Relaxed structures: Cr5Al

In Cr5Al, one Al atom in 4 was replaced by Si or Ge. All runs used one cell of 24 atoms, in which the atoms and the lattice relaxed.

Cr5Al (Cmmm), spin-polarized, relaxed in r2SCAN (doubtful):
{"group": "Cmmm", "cell": {"a": 4.22, "b": 12.638, "c": 2.994}, "sites": [["Al", "2c", 0, 0.5, 0.5], ["Cr", "2a", 0, 0, 0], ["Cr", "4i", 0, 0.3295, 0], ["Cr", "4j", 0, 0.1643, 0.5]]}

Si substituting for Al in Cr5Al (Cmmm), 1 in 4, spin-polarized, relaxed in r2SCAN (doubtful):
{"group": "C2/m", "cell": {"a": 7.272, "b": 12.521, "c": 7.273, "beta": 109.96}, "sites": [["Al", "2d", 0, 0.5, 0.5], ["Al", "4i", 0.2462, 0.5, 0.2535], ["Cr", "4g", 0, 0.3358, 0], ["Cr", "4h", 0, 0.1642, 0.5], ["Cr", "4i", 0.1227, 0, 0.37], ["Cr", "4i", 0.13, 0.5, 0.8772], ["Cr", "8j", 0.1242, 0.1689, 0.8764], ["Cr", "8j", 0.1244, 0.329, 0.3748], ["Cr", "8j", 0.2494, 0.1646, 0.2491], ["Si", "2a", 0, 0, 0]]}

Si substituting for Al in Cr5Al (Cmmm), 1 in 4, spin-polarized, relaxed in PBEsol (doubtful):
{"group": "C2/m", "cell": {"a": 7.052, "b": 12.06, "c": 7.052, "beta": 109.96}, "sites": [["Al", "2d", 0, 0.5, 0.5], ["Al", "4i", 0.2468, 0.5, 0.2531], ["Cr", "4g", 0, 0.3361, 0], ["Cr", "4h", 0, 0.1642, 0.5], ["Cr", "4i", 0.1225, 0, 0.37], ["Cr", "4i", 0.13, 0.5, 0.8774], ["Cr", "8j", 0.124, 0.3258, 0.3746], ["Cr", "8j", 0.1246, 0.172, 0.8767], ["Cr", "8j", 0.2489, 0.1641, 0.2488], ["Si", "2a", 0, 0, 0]]}

Ge substituting for Al in Cr5Al (Cmmm), 1 in 4, spin-polarized, relaxed in r2SCAN (doubtful):
{"group": "C2/m", "cell": {"a": 7.307, "b": 12.589, "c": 7.307, "beta": 109.86}, "sites": [["Al", "2d", 0, 0.5, 0.5], ["Al", "4i", 0.2459, 0.5, 0.2539], ["Cr", "4g", 0, 0.3358, 0], ["Cr", "4h", 0, 0.164, 0.5], ["Cr", "4i", 0.1234, 0, 0.3724], ["Cr", "4i", 0.1276, 0.5, 0.8766], ["Cr", "8j", 0.1245, 0.3291, 0.3751], ["Cr", "8j", 0.125, 0.1699, 0.8753], ["Cr", "8j", 0.2491, 0.3346, 0.7493], ["Ge", "2a", 0, 0, 0]]}

Ge substituting for Al in Cr5Al (Cmmm), 1 in 4, spin-polarized, relaxed in PBEsol (doubtful):
{"group": "C2/m", "cell": {"a": 7.072, "b": 12.097, "c": 7.072, "beta": 109.87}, "sites": [["Al", "2d", 0, 0.5, 0.5], ["Al", "4i", 0.2466, 0.5, 0.2533], ["Cr", "4g", 0, 0.3361, 0], ["Cr", "4h", 0, 0.1641, 0.5], ["Cr", "4i", 0.1232, 0, 0.3724], ["Cr", "4i", 0.1276, 0.5, 0.8768], ["Cr", "8j", 0.1243, 0.3259, 0.375], ["Cr", "8j", 0.1253, 0.1733, 0.8754], ["Cr", "8j", 0.2497, 0.3351, 0.7498], ["Ge", "2a", 0, 0, 0]]}
